Relaxed structures from a DFT study of Si on Ce's site in CeO2 (Fm-3m)

They can include metastable forms and reference structures, such as a clean host or a free molecule. Learned potentials proposed many of the starting structures, and made any amorphous part.

A periodic cell (Ce19O40Si, charge +4), relaxed in r2SCAN:
60
Lattice="-2.7188 5.4377 8.1565 8.1565 5.4377 2.7188 -8.1565 5.4377 -2.7188" pbc="T T T"
Si -7.916 5.632 -2.393
O -4.091 3.971 -1.348
O -0.933 9.922 -0.237
Ce -2.681 2.666 -0.1
Ce -5.298 5.254 0.033
Ce -0.029 5.453 -0.007
O -6.144 7.402 -0.016
Ce -2.852 8.017 0.011
O -1.371 9.469 1.113
O -0.724 1.194 1.221
O -6.768 6.823 1.175
O 1.22 10.09 1.227
O -1.389 4.032 1.312
O 1.38 4.134 1.28
O 1.319 6.954 1.332
O -4.062 3.986 1.439
O -4.036 6.691 1.368
O -1.373 6.764 1.449
O -4.083 9.477 1.355
Ce -0.098 2.882 2.717
Ce 2.736 5.44 2.697
Ce -5.424 8.215 2.695
Ce -2.734 10.868 2.698
Ce -2.741 5.431 2.768
Ce 0.012 8.082 2.757
O -9.428 9.297 3.911
O -1.382 9.498 3.919
O -1.41 4.103 4.027
O 4.253 6.741 4.02
O -4.107 6.822 4.002
O 1.43 6.784 4.045
O -4.092 12.202 4.032
O -1.38 12.24 4.016
O 1.299 4.138 4.114
O -6.769 9.541 4.096
O -4.068 9.524 4.058
O 1.362 9.462 4.051
O -1.333 6.804 4.264
Ce -2.807 8.132 5.429
Ce -0.077 10.767 5.399
Ce -5.45 10.876 5.406
Ce -2.661 13.517 5.393
Ce -0.02 5.383 5.488
Ce 2.723 8.12 5.452
O -4.245 6.888 6.623
O 1.311 12.251 6.633
O -1.34 9.348 6.698
O -6.845 12.133 6.728
O 1.275 6.845 6.766
O 1.313 9.539 6.763
O -4.078 9.591 6.777
O -1.39 12.065 6.755
O -4.12 12.378 6.803
O 4.045 9.509 7.027
O -1.583 6.508 7.431
Ce -0.029 13.578 8.043
Ce 0.065 8.206 8.127
Ce 2.632 10.974 8.066
O 1.259 12.179 9.429
O 1.496 9.456 9.478

A periodic cell (Ce38O78Si, charge +4), relaxed in r2SCAN:
117
Lattice="-8.1565 5.4377 8.1565 -8.1565 -8.1565 5.4377 8.1565 5.4377 8.1565" pbc="T T T"
Si 0.246 0.239 0.372
O -1.363 -1.368 1.16
Ce -2.75 0.001 2.764
O -1.355 -1.365 3.964
O 1.415 1.414 3.955
O -4.074 -4.091 4.114
O -4.056 -1.374 4.086
O -4.06 1.32 4.059
O -1.369 1.384 4.054
Ce -5.374 -5.398 5.443
Ce -5.427 -0.06 5.438
Ce -2.716 2.712 5.442
Ce -2.729 -2.749 5.458
Ce -0.046 -0.055 5.47
Ce 2.785 2.77 5.462
O -6.679 3.882 6.648
O -8.879 -6.917 6.699
O -6.843 -4.118 6.74
O -1.367 -1.377 6.708
O 1.341 1.339 6.655
O -4.089 -4.107 6.808
O -6.817 -1.419 6.811
O -4.089 -1.388 6.806
O -6.791 1.244 6.814
O -1.363 1.323 6.785
O -4.088 1.363 6.769
O -4.018 4.079 6.814
O -1.303 4.064 6.805
O 1.47 4.065 6.818
O 4.251 4.055 6.797
Ce -2.744 0.001 8.138
Ce -5.42 2.7 8.081
Ce 0.012 2.702 8.133
O -6.148 -6.155 8.196
Ce -8.274 -5.257 8.21
Ce -5.471 -2.722 8.153
Ce -8.173 0.015 8.178
Ce -2.704 5.424 8.169
Ce 2.739 5.425 8.168
O -1.387 -1.374 9.412
O 1.329 1.331 9.45
O -6.928 4.717 9.446
O -4.095 -4.066 9.514
O -9.574 -4.02 9.54
O -4.108 -1.359 9.517
O -9.538 -1.33 9.529
O -6.818 -1.249 9.522
O -4.095 1.335 9.481
O -1.371 1.33 9.522
O -6.82 1.566 9.528
O -4.111 4.014 9.534
O -1.368 4.053 9.51
O 1.358 4.053 9.518
O -6.856 -3.97 9.566
O -9.553 1.37 9.588
O 4.077 4.035 9.551
Ce -2.781 -2.619 10.828
Ce -8.161 -2.673 10.911
Ce -10.897 -0.034 10.9
Ce -5.456 0.025 10.873
Ce -0.072 -0.023 10.879
Ce -8.149 2.681 10.938
Ce -2.691 2.681 10.857
Ce 2.694 2.685 10.878
Ce -5.26 5.313 10.94
Ce 0.011 5.397 10.871
O -1.53 -1.258 12.066
O -4.168 -1.361 12.239
O -12.347 -1.349 12.231
O 1.392 1.223 12.188
O -4.063 1.331 12.22
O -6.804 1.351 12.23
O -1.339 1.377 12.242
O 1.375 4.003 12.24
O -1.334 4.069 12.24
O 1.4 6.746 12.242
O -1.3 6.774 12.232
O -9.572 -1.363 12.257
O -6.842 -1.365 12.259
O -9.498 1.365 12.301
O -4.019 4.027 12.266
O -6.768 4.055 12.255
O -3.985 6.755 12.316
O -15.188 -1.622 12.885
Ce -2.716 0.003 13.511
Ce -8.156 -0.019 13.63
Ce -5.441 2.687 13.63
Ce -0.002 2.71 13.589
Ce -2.678 5.429 13.622
Ce 0.114 8.064 13.552
O -12.22 -1.413 14.943
O -3.878 -1.379 14.949
O -6.815 1.343 14.936
O -4.107 1.345 14.939
O -9.494 -1.38 14.972
O -6.716 -1.383 14.961
O -1.426 1.348 14.965
O -6.838 4.06 15.034
O -4.107 4.073 14.968
O -1.365 4.12 14.97
O -4.12 6.779 15.008
O -1.374 6.935 14.98
O -9.536 1.335 15.083
O -0.917 9.952 16.13
Ce -5.411 -0.013 16.301
Ce -2.775 2.751 16.327
Ce -5.48 5.397 16.33
Ce -10.864 -0.027 16.362
Ce -8.166 2.681 16.357
Ce -2.827 8.035 16.363
O -6.798 1.316 17.599
O -4.106 1.326 17.69
O -4.11 4.038 17.678
O -4.119 6.743 17.703
O -9.511 1.348 17.941
O -6.83 4.032 17.875
Ce -5.45 2.627 19.062

A periodic cell (Ce38O78Si, charge +3, atomic moments summing to 0.9 μB), relaxed in r2SCAN:
117
Lattice="-8.1565 5.4377 8.1565 -8.1565 -8.1565 5.4377 8.1565 5.4377 8.1565" pbc="T T T"
O -1.021 -0.9 1.025
Ce -2.759 0.03 2.763
O -1.372 -1.343 3.975
O 1.348 1.382 3.97
O -4.067 -4.057 4.092
O -4.093 -1.343 4.084
O -4.098 1.363 4.104
O -1.373 1.389 4.127
Ce -2.697 -2.706 5.42
Ce -0.005 0.016 5.446
Ce 2.717 2.712 5.424
Ce -5.387 -5.376 5.498
Ce -5.445 -0.008 5.452
Ce -2.717 2.71 5.464
O -7.189 -6.918 6.5
O -6.772 -4.1 6.828
O -4.073 -4.081 6.789
O -4.072 -1.367 6.8
O -1.351 -1.363 6.795
O -6.798 -1.338 6.796
O -4.059 1.332 6.839
O -1.35 1.356 6.812
O 1.371 1.358 6.754
O -6.776 1.458 6.782
O -4.128 4.065 6.782
O -1.393 4.087 6.801
O 1.332 4.089 6.803
O 4.023 4.103 6.808
O -6.882 4.159 6.88
Ce 0.012 2.734 8.136
Ce -2.734 5.434 8.149
Ce -8.177 -5.363 8.223
Ce -5.431 -2.7 8.18
Ce -8.145 0.018 8.15
Ce -2.718 -0.026 8.156
Ce 2.722 5.439 8.161
Ce -5.371 2.643 8.254
O -6.798 -4.064 9.541
O -4.066 -4.098 9.523
O -9.507 -4.032 9.522
O -6.793 -1.381 9.522
O -4.077 -1.382 9.519
O -9.508 -1.268 9.512
O -6.783 1.282 9.514
O -1.353 1.351 9.514
O 1.345 1.366 9.502
O -9.508 1.538 9.5
O -3.967 4.081 9.503
O -1.303 4.073 9.506
O 1.437 4.074 9.519
O 4.21 4.071 9.537
O -1.36 -1.361 9.609
O -4.061 1.339 9.551
O -6.549 3.885 9.694
Ce -0.059 0.057 10.816
Ce 0.002 5.398 10.849
Ce -2.72 -2.789 10.877
Ce -8.161 -2.692 10.886
Ce -5.432 -0.022 10.898
Ce -10.868 0.051 10.86
Ce -8.084 2.75 10.853
Ce -2.707 2.724 10.887
Ce 2.749 2.708 10.862
Ce -5.443 5.379 10.888
O -12.424 -1.337 12.218
O -9.585 -1.347 12.224
O -6.786 -1.35 12.242
O -3.977 -1.346 12.239
O 1.358 1.116 12.239
O -1.382 1.313 12.212
O -9.505 1.37 12.206
O -6.797 1.383 12.235
O -1.36 4.046 12.236
O 1.357 3.961 12.235
O -4.1 4.062 12.221
O 1.329 6.726 12.217
O -4.093 6.769 12.231
O -1.385 6.773 12.21
O -4.094 1.369 12.264
O -6.818 4.108 12.331
O -1.064 -1.494 12.622
Ce -0.092 8.069 13.523
Ce -8.18 0.013 13.587
Ce -2.786 0.066 13.619
Ce -5.457 2.721 13.621
Ce -0.005 2.708 13.604
Ce -2.74 5.418 13.589
Si -0.447 -2.17 14.041
O -1.514 9.324 14.702
O -9.578 -1.371 14.938
O -6.838 -1.365 14.946
O -9.519 1.362 14.912
O -1.356 1.401 14.949
O -4.084 4.097 14.948
O -1.349 4.057 14.943
O -1.35 6.72 14.938
O -12.358 -1.351 14.952
O -4.132 -1.352 14.971
O -6.815 1.354 14.977
O -4.09 1.37 14.963
O -4.068 6.819 14.954
O -1.466 -1.232 15.06
O -6.802 4.08 15.066
Ce -2.681 8.196 16.235
Ce -10.893 -0.015 16.294
Ce -5.466 -0.024 16.311
Ce -8.158 2.698 16.325
Ce -2.696 2.755 16.294
Ce -5.426 5.459 16.319
O -9.505 1.348 17.562
O -4.052 4.069 17.65
O -6.779 1.326 17.715
O -4.053 1.357 17.655
O -4.081 6.792 17.669
O -6.781 4.084 17.884
Ce -5.322 2.67 18.922
O -7.197 2.694 20.804

A periodic cell (Ce19O40Si, charge +3, atomic moments summing to 0.9 μB), relaxed in r2SCAN:
60
Lattice="-2.7188 5.4377 8.1565 8.1565 5.4377 2.7188 -8.1565 5.4377 -2.7188" pbc="T T T"
O -4.238 4.129 -1.33
O -4.081 6.805 -1.333
O -6.709 7.067 -1.173
O -0.636 0.825 -0.187
Ce -2.89 2.931 0.04
Ce -0.033 5.489 0.001
Ce -5.554 5.562 -0.008
Ce -2.802 8.123 0.017
Si -0.1 9.964 -0.017
O -1.272 9.523 1.177
O 1.101 9.711 1.189
O -1.431 4.074 1.425
O 4.052 4.093 1.357
O -4.149 4.17 1.388
O 1.316 4.256 1.362
O -1.381 6.801 1.362
O -6.852 6.871 1.449
O 1.418 6.926 1.353
O -4.057 9.564 1.378
O -4.126 6.86 1.463
Ce 2.735 5.49 2.734
Ce -0.002 8.171 2.725
Ce -2.786 10.868 2.736
Ce 0.073 2.865 2.779
Ce -2.749 5.483 2.773
Ce -5.472 8.196 2.774
O 6.957 6.741 3.672
O -1.415 12.282 3.883
O -1.373 6.848 4.04
O -1.403 9.55 4.023
O 1.308 9.563 4.011
O 1.388 4.149 4.097
O 1.363 6.841 4.09
O 4.145 6.87 4.101
O -6.898 9.532 4.091
O -4.107 9.551 4.077
O -4.124 12.23 4.074
O -1.367 4.133 4.176
O -9.781 9.623 4.242
O -4.099 6.809 4.346
Ce -2.651 8.249 5.411
Ce 2.666 8.183 5.444
Ce -5.49 10.91 5.44
Ce -0.031 10.937 5.409
Ce -2.759 13.586 5.374
Ce -0.063 5.53 5.484
O -1.315 6.986 6.69
O -1.379 12.336 6.711
O 1.341 6.811 6.821
O -4.154 9.393 6.812
O 1.311 9.543 6.766
O 4.029 9.511 6.821
O -1.421 9.648 6.776
O -4.107 12.226 6.788
O 1.326 12.235 6.824
Ce 2.612 10.82 8.11
Ce -0.014 13.626 8.138
Ce -0.079 8.184 8.17
O 1.541 12.272 9.528
O 4.141 9.563 9.638

A periodic cell (Ce19O40Si, charge +2), relaxed in r2SCAN:
60
Lattice="-2.7188 5.4377 8.1565 8.1565 5.4377 2.7188 -8.1565 5.4377 -2.7188" pbc="T T T"
O -7.188 6.646 -1.525
O -4.204 6.828 -1.369
Ce -2.709 8.173 -0.069
Ce -2.732 2.77 0.022
Ce -5.47 5.407 -0.028
Si -0.364 0.49 0.357
O -1.019 9.959 1.018
O 1.349 3.982 1.338
O -4.115 4.097 1.303
O 1.385 6.672 1.322
O -6.808 6.844 1.295
O -1.347 6.974 1.327
O 4.029 4.093 1.359
O -1.37 4.2 1.413
O -4.086 6.794 1.393
O -3.952 9.499 1.355
O 1.596 9.293 1.501
Ce 2.754 5.433 2.702
Ce -2.728 5.501 2.721
Ce -5.445 8.145 2.7
Ce 0.049 8.218 2.654
Ce -2.741 10.903 2.702
Ce -0.022 2.763 2.758
O 1.37 6.842 4.019
O -6.971 9.493 4.041
O -1.423 9.523 3.957
O 1.431 4.12 4.052
O -1.341 6.835 4.058
O 4.062 6.802 4.071
O -4.162 9.513 4.069
O 1.306 9.579 4.118
O -4.114 12.24 4.061
O -1.395 12.229 4.088
O -1.332 4.083 4.233
O -4.077 6.818 4.185
O 6.732 6.922 4.151
Ce 0.086 5.49 5.327
Ce -2.747 8.177 5.399
Ce 2.698 8.188 5.406
Ce -5.483 10.855 5.411
Ce -0.007 10.909 5.418
Ce -2.831 13.543 5.365
O -1.35 9.489 6.736
O 4.092 9.544 6.683
O -1.367 6.61 6.768
O 1.331 6.812 6.754
O -4.05 9.429 6.783
O -6.715 9.549 6.762
O 1.355 9.509 6.826
O -4.133 12.108 6.786
O 1.371 12.202 6.767
O -1.387 12.418 6.797
O -3.919 6.647 7.188
O -1.837 5.307 7.26
Ce -2.729 10.884 8.148
Ce -0.01 8.165 8.158
Ce 2.737 10.809 8.159
Ce 0.073 13.531 8.232
O 3.917 9.286 9.28
O 1.438 12.253 9.496

A periodic cell (Ce19O40Si, charge +4), relaxed in HSE06:
60
Lattice="-2.7188 5.4377 8.1565 8.1565 5.4377 2.7188 -8.1565 5.4377 -2.7188" pbc="T T T"
O -6.873 6.211 -1.512
O -4.109 6.901 -1.303
O -0.899 0.934 -0.221
Ce -2.679 8.144 -0.12
Ce -2.888 2.831 -0.033
Ce -5.372 5.537 0.075
Si 0.296 10.68 0.308
O -0.616 9.668 1.233
O 1.277 3.96 1.301
O -4.121 4.099 1.291
O 3.966 4.142 1.324
O 1.475 6.766 1.343
O -6.788 6.923 1.257
O -1.354 6.879 1.295
O -3.844 9.536 1.316
O -1.415 4.145 1.43
O -4.085 6.806 1.452
O 2.042 7.949 1.918
Ce 2.827 5.393 2.747
Ce -2.723 5.468 2.739
Ce -5.396 8.188 2.696
Ce -2.775 10.935 2.729
Ce 0.011 2.848 2.763
Ce -0.085 8.123 2.8
O 6.786 6.854 3.784
O -1.374 12.266 3.875
O 1.505 4.138 4.008
O -1.407 6.807 3.999
O -6.858 9.498 3.988
O -1.429 9.529 4.002
O -4.124 9.584 4.03
O 1.304 9.622 3.985
O -4.077 12.271 4.042
O 4.044 6.801 4.061
O -1.299 4.091 4.247
O 1.27 6.816 4.175
O -4.075 6.83 4.313
O -9.7 9.84 4.644
Ce -0.019 10.954 5.332
Ce 2.672 8.17 5.385
Ce -2.667 8.254 5.381
Ce -5.487 10.895 5.399
Ce -2.8 13.603 5.386
Ce -0.022 5.565 5.471
O -1.226 7.088 6.588
O 1.312 9.492 6.729
O 4.074 9.538 6.658
O -6.882 9.628 6.718
O -1.418 9.727 6.737
O 1.375 12.21 6.66
O -1.326 12.445 6.654
O 1.386 6.787 6.85
O -4.122 9.358 6.813
O -4.084 12.086 6.757
Ce 2.664 10.762 8.049
Ce 0.142 13.57 7.959
Ce -0.03 8.19 8.064
Ce -2.825 10.81 8.088
O 3.887 9.317 9.283
O 1.669 12.276 9.38

A periodic cell (Ce19O40Si, charge +3, net moment 1 μB), relaxed in HSE06:
60
Lattice="-2.7188 5.4377 8.1565 8.1565 5.4377 2.7188 -8.1565 5.4377 -2.7188" pbc="T T T"
O -7.167 6.68 -1.625
O -4.169 6.871 -1.313
Ce -2.722 2.837 0.029
Ce -5.434 5.407 0.02
Ce 0.028 5.458 0.011
Ce -2.674 8.184 -0.036
Si -0.432 0.597 0.468
O -1.034 10.044 1.062
O -4.105 4.093 1.312
O 1.451 6.681 1.337
O -6.799 6.864 1.27
O 1.379 4.006 1.388
O 4.05 4.138 1.39
O -1.358 4.265 1.38
O -4.053 6.785 1.446
O -1.304 7.046 1.423
O -3.913 9.509 1.375
O 1.64 9.287 1.579
Ce 2.794 5.466 2.734
Ce -5.408 8.139 2.728
Ce 0.111 8.235 2.701
Ce -2.746 10.921 2.722
Ce 0.005 2.81 2.781
Ce -2.696 5.511 2.762
O -1.401 9.531 3.943
O 1.39 6.846 4.046
O -1.279 4.084 4.124
O 1.467 4.141 4.094
O 4.07 6.814 4.089
O -6.825 9.487 4.075
O -4.101 9.552 4.084
O -1.412 12.231 4.119
O -4.174 12.265 4.091
O -4.068 6.848 4.204
O 6.717 7.01 4.199
O -9.571 9.597 4.159
O 1.331 9.59 4.181
O -1.342 6.814 4.305
Ce 0.135 5.429 5.337
Ce 2.705 8.207 5.424
Ce -2.754 8.279 5.353
Ce -5.489 10.863 5.448
Ce 0.003 10.925 5.438
Ce -2.827 13.511 5.387
O 4.138 9.558 6.688
O 1.149 6.809 6.795
O -1.319 9.399 6.763
O -4.059 9.459 6.774
O -6.703 9.581 6.784
O -4.1 12.12 6.836
O 1.382 12.197 6.757
O -1.35 12.272 6.806
O 1.421 9.514 6.885
O -1.718 5.376 7.208
O -3.753 6.69 7.205
Ce 0.073 8.26 8.237
Ce 2.784 10.811 8.156
Ce 0.11 13.502 8.251
O 3.914 9.277 9.268
O 1.514 12.293 9.502

A periodic cell (Ce19O40Si, charge +2), relaxed in HSE06:
60
Lattice="-2.7188 5.4377 8.1565 8.1565 5.4377 2.7188 -8.1565 5.4377 -2.7188" pbc="T T T"
O -7.158 6.427 -1.82
O -4.262 6.817 -1.337
Ce -5.507 5.337 -0.025
Ce -2.863 8.037 -0.028
Ce -2.715 2.749 0.068
O -0.897 10.025 0.112
O -6.829 6.805 1.17
O 1.333 3.865 1.304
O -1.375 7.017 1.34
O -4.092 4.035 1.402
O -1.371 4.267 1.355
O 1.394 6.575 1.364
O -4.116 6.739 1.391
O -3.922 9.46 1.368
O 1.544 9.203 1.57
Ce -0.072 2.707 2.682
Ce 2.745 5.378 2.716
Ce -2.733 5.479 2.742
Ce -5.461 8.161 2.704
Ce 0.087 8.065 2.755
Ce -2.819 11.012 2.773
O -1.403 9.501 3.787
O -1.378 6.753 4.039
O -1.332 4.025 4.105
O 1.441 4.097 4.07
O 3.95 6.75 4.063
O 1.318 6.811 4.091
O -4.113 6.882 4.115
O -6.91 9.47 4.073
O -4.166 9.594 4.079
O -9.717 9.959 4.147
O -4.066 12.315 4.073
O 1.333 9.535 4.17
O -1.384 12.219 4.202
O 6.527 7.057 4.312
Ce 0.016 5.448 5.41
Ce -2.719 8.224 5.361
Ce -5.482 10.847 5.44
Ce 0.007 10.911 5.393
Ce 2.697 8.176 5.473
Ce -2.699 13.628 5.466
O -1.291 6.944 6.678
O -1.375 9.666 6.673
O 1.354 12.201 6.719
O 1.39 6.772 6.802
O -4.073 9.425 6.794
O 1.359 9.507 6.831
O -6.753 9.554 6.811
O -4.173 12.174 6.766
O -3.692 6.638 6.869
O 4.084 9.587 6.928
O -1.405 12.457 6.853
Si -2.38 5.827 7.636
Ce -0.018 8.18 8.097
Ce -2.744 10.892 8.127
Ce 2.698 10.91 8.145
Ce 0.016 13.586 8.222
O 1.337 9.529 9.502
O 1.489 12.273 9.479
O 4.036 9.486 9.746

A periodic cell (Ce19O40Si), relaxed in HSE06:
60
Lattice="-2.7188 5.4377 8.1565 8.1565 5.4377 2.7188 -8.1565 5.4377 -2.7188" pbc="T T T"
O -7.044 6.488 -1.8
O -4.186 6.852 -1.309
Ce -5.438 5.346 -0.002
Ce 0.016 5.423 0.019
Ce -2.687 2.698 0.08
Ce -2.701 8.159 0.058
O -6.774 6.827 1.185
O -4.081 4.019 1.319
O -1.309 6.802 1.331
O 1.353 3.875 1.385
O -1.357 4.157 1.395
O 4.02 4.153 1.391
O 1.437 6.61 1.351
O -4.126 9.463 1.37
O -4.061 6.745 1.467
O -1.489 9.41 1.485
O 1.593 9.228 1.6
Ce -0.086 2.698 2.739
Ce 2.719 5.393 2.745
Ce -2.708 5.462 2.74
Ce -5.451 8.139 2.718
Ce -0.023 8.179 2.693
Ce -2.706 10.864 2.696
O -1.384 6.779 4.019
O 1.356 4.11 4.101
O 3.99 6.741 4.063
O 1.321 6.815 4.094
O -6.898 9.468 4.06
O -1.369 9.503 4.12
O -4.124 9.554 4.074
O -4.054 12.287 4.087
O -1.336 4.041 4.172
O -4.093 6.855 4.225
O 1.355 9.567 4.193
O -1.332 12.188 4.178
O 6.573 7 4.315
O -9.739 9.994 4.316
Ce 0.064 5.454 5.379
Ce 2.722 8.141 5.442
Ce -2.71 8.241 5.371
Ce -5.45 10.869 5.444
Ce 0.014 10.914 5.443
Ce -2.785 13.582 5.462
O -1.203 7.014 6.654
O 4.109 9.572 6.717
O 1.371 12.187 6.724
O 1.427 6.755 6.812
O -4.037 9.326 6.801
O -6.72 9.579 6.781
O -1.309 9.692 6.826
O -4.09 12.044 6.8
O 1.416 9.473 6.882
O -1.369 12.488 6.854
O -3.619 6.49 7.065
Si -2.147 5.99 7.606
Ce 0.08 8.227 8.189
Ce 2.777 10.803 8.179
Ce 0.044 13.581 8.236
O 3.852 9.224 9.315
O 1.554 12.288 9.485

A periodic cell (Ce19O40Si, charge +1, net moment 1 μB), relaxed in HSE06:
60
Lattice="-2.7188 5.4377 8.1565 8.1565 5.4377 2.7188 -8.1565 5.4377 -2.7188" pbc="T T T"
Si -7.925 5.304 -2.601
O -6.991 6.297 -1.636
O -4.187 6.87 -1.325
Ce -2.746 8.155 -0.075
Ce -5.46 5.398 -0.006
Ce -2.748 2.803 0.076
O -0.874 9.893 1.022
O -6.812 6.879 1.228
O 1.269 3.805 1.32
O -4.11 4.058 1.301
O 1.416 6.562 1.334
O -1.35 7.034 1.298
O -3.908 9.502 1.344
O 3.94 4.141 1.359
O -1.387 4.308 1.413
O -4.105 6.783 1.441
O 1.691 9.135 1.668
Ce 2.734 5.411 2.73
Ce -2.747 5.519 2.735
Ce -5.449 8.172 2.71
Ce 0.043 8.165 2.686
Ce -2.725 10.986 2.686
Ce -0.087 2.752 2.762
O -1.414 9.506 3.914
O -1.378 6.78 3.991
O -6.913 9.459 4.045
O -4.151 9.591 4.047
O 1.427 4.145 4.078
O 3.968 6.769 4.054
O 1.292 6.856 4.093
O -4.08 12.304 4.056
O -1.338 4.058 4.244
O -4.104 6.868 4.235
O 1.318 9.605 4.18
O -1.377 12.209 4.153
O 6.549 7.124 4.306
O -9.733 9.787 4.531
Ce -2.672 8.245 5.339
Ce -0.016 5.492 5.436
Ce 2.685 8.167 5.419
Ce -5.465 10.848 5.414
Ce -0.009 10.935 5.413
Ce -2.796 13.585 5.458
O -1.323 7.008 6.61
O 4.075 9.594 6.681
O -1.354 9.681 6.728
O 1.356 12.178 6.716
O 1.343 6.741 6.808
O -4.036 9.285 6.809
O 1.356 9.452 6.844
O -6.698 9.608 6.762
O -4.113 12.048 6.779
O -1.383 12.426 6.825
O -3.388 6.328 7.236
Ce -0.05 8.144 8.132
Ce 2.664 10.775 8.088
Ce -2.722 10.87 8.141
Ce 0.032 13.579 8.196
O 3.803 9.242 9.253
O 1.589 12.284 9.48

A periodic cell (Ce19O40Si, charge +4), relaxed in DD-RSH-CAM:
60
Lattice="-2.7188 5.4377 8.1565 8.1565 5.4377 2.7188 -8.1565 5.4377 -2.7188" pbc="T T T"
O -6.856 6.208 -1.498
O -4.111 6.929 -1.289
O -0.879 0.93 -0.193
Ce -2.678 8.146 -0.128
Ce -2.893 2.831 -0.041
Ce -5.369 5.54 0.088
Si 0.31 10.689 0.332
O 1.271 3.916 1.289
O -4.128 4.067 1.275
O 3.961 4.174 1.324
O 1.479 6.707 1.343
O -6.786 6.932 1.259
O -1.361 6.91 1.278
O -3.834 9.515 1.316
O -0.584 9.68 1.255
O -1.415 4.173 1.435
O -4.102 6.777 1.473
O 2.008 7.922 1.887
Ce 2.834 5.384 2.75
Ce -2.728 5.468 2.735
Ce -5.403 8.19 2.699
Ce -2.791 10.942 2.738
Ce 0.017 2.854 2.786
Ce -0.093 8.116 2.799
O 6.788 6.867 3.794
O -1.363 12.239 3.88
O 1.517 4.142 4.003
O -1.416 6.784 3.984
O 4.036 6.78 4.049
O -6.875 9.492 3.983
O -1.444 9.505 3.996
O -4.141 9.614 4.025
O 1.305 9.627 3.988
O -4.06 12.295 4.029
O 1.257 6.835 4.189
O -1.288 4.069 4.255
O -4.089 6.854 4.325
O -9.69 9.862 4.667
Ce -0.025 10.958 5.326
Ce 2.673 8.173 5.379
Ce -2.662 8.253 5.372
Ce -5.499 10.896 5.399
Ce -2.804 13.597 5.385
Ce -0.023 5.581 5.477
O -1.207 7.111 6.568
O 4.079 9.565 6.643
O 1.37 12.203 6.649
O -1.326 12.479 6.645
O 1.322 9.487 6.742
O -6.882 9.642 6.718
O -1.41 9.752 6.732
O -4.093 12.056 6.745
O -4.104 9.331 6.821
O 1.403 6.779 6.861
Ce 2.663 10.76 8.042
Ce 0.141 13.565 7.953
Ce -0.026 8.202 8.067
Ce -2.841 10.788 8.087
O 3.875 9.296 9.268
O 1.68 12.305 9.366

A periodic cell (Ce19O40Si, charge +3, net moment 1 μB), relaxed in DD-RSH-CAM:
60
Lattice="-2.7188 5.4377 8.1565 8.1565 5.4377 2.7188 -8.1565 5.4377 -2.7188" pbc="T T T"
O -7.186 6.674 -1.633
O -4.17 6.89 -1.289
Ce -2.722 2.848 0.017
Ce -5.434 5.395 0.031
Ce -2.673 8.179 -0.037
Si -0.456 0.625 0.49
O -1.049 10.08 1.079
O -6.788 6.883 1.248
O -4.122 4.07 1.305
O 1.46 6.657 1.339
O 1.365 3.987 1.392
O 4.035 4.155 1.392
O -1.37 4.301 1.368
O -1.289 7.08 1.405
O -3.902 9.483 1.375
O -4.046 6.756 1.475
O 1.641 9.268 1.597
Ce 2.792 5.47 2.737
Ce -5.409 8.124 2.724
Ce 0.119 8.228 2.707
Ce -2.742 10.919 2.711
Ce 0.008 2.813 2.779
Ce -2.683 5.508 2.771
O -1.408 9.487 3.926
O -1.268 4.042 4.121
O 1.478 4.161 4.099
O 4.056 6.794 4.079
O 1.374 6.865 4.055
O -6.814 9.468 4.083
O -9.548 9.596 4.131
O -4.099 9.569 4.082
O -1.399 12.186 4.128
O -4.158 12.281 4.08
O -4.085 6.867 4.225
O 6.706 7.043 4.208
O 1.331 9.612 4.201
O -1.365 6.77 4.307
Ce 0.144 5.421 5.336
Ce -2.753 8.299 5.333
Ce 2.709 8.21 5.425
Ce -5.492 10.859 5.449
Ce -0.005 10.944 5.439
Ce -2.826 13.496 5.389
O 4.152 9.579 6.682
O 1.372 12.184 6.728
O 1.16 6.795 6.809
O -4.066 9.441 6.769
O -1.313 9.434 6.759
O -6.709 9.6 6.785
O -4.097 12.097 6.821
O -1.359 12.311 6.814
O 1.44 9.498 6.905
O -1.698 5.36 7.183
O -3.761 6.684 7.224
Ce 0.089 8.286 8.246
Ce 2.788 10.807 8.153
Ce -2.691 10.903 8.164
Ce 0.109 13.5 8.251
O 3.891 9.259 9.263
O 1.523 12.312 9.483

A periodic cell (Ce19O40Si, charge +2), relaxed in DD-RSH-CAM:
60
Lattice="-2.7188 5.4377 8.1565 8.1565 5.4377 2.7188 -8.1565 5.4377 -2.7188" pbc="T T T"
O -7.164 6.391 -1.844
O -4.276 6.856 -1.314
Ce -5.516 5.336 -0.022
Ce -2.871 8.042 -0.02
Ce -2.724 2.77 0.07
O -0.888 10.016 0.074
O -6.825 6.838 1.149
O 1.312 3.822 1.304
O -1.368 7.055 1.336
O -4.111 4.014 1.371
O 4.055 4.136 1.364
O -1.386 4.304 1.354
O 1.395 6.541 1.373
O -4.112 6.718 1.407
O -3.899 9.441 1.388
O 1.562 9.177 1.594
Ce -0.078 2.701 2.679
Ce 2.75 5.381 2.722
Ce -2.737 5.486 2.746
Ce -5.457 8.166 2.705
Ce 0.076 8.063 2.761
Ce -2.828 11.02 2.78
O -1.417 9.471 3.779
O -1.391 6.713 4.037
O -1.307 3.983 4.106
O 1.466 4.135 4.077
O 3.937 6.726 4.06
O -4.124 6.909 4.122
O 1.298 6.858 4.105
O -6.926 9.427 4.072
O -4.182 9.619 4.085
O -9.722 9.979 4.111
O -4.046 12.341 4.064
O 1.322 9.571 4.187
O -1.386 12.179 4.217
O 6.511 7.082 4.324
Ce 0.027 5.447 5.414
Ce -2.725 8.214 5.367
Ce -5.482 10.846 5.442
Ce 0.01 10.91 5.399
Ce 2.692 8.173 5.469
Ce -2.68 13.624 5.455
O -1.283 6.964 6.675
O -1.375 9.698 6.678
O 1.365 12.156 6.707
O -3.678 6.617 6.841
O 1.403 6.731 6.808
O -4.07 9.388 6.806
O -6.751 9.605 6.804
O -4.173 12.145 6.773
O 1.375 9.466 6.858
O 4.097 9.616 6.903
O -1.404 12.495 6.876
Si -2.383 5.817 7.612
Ce -0.022 8.174 8.108
Ce -2.746 10.896 8.129
Ce 2.705 10.91 8.14
Ce 0.023 13.589 8.233
O 1.5 12.323 9.463
O 4.041 9.461 9.721
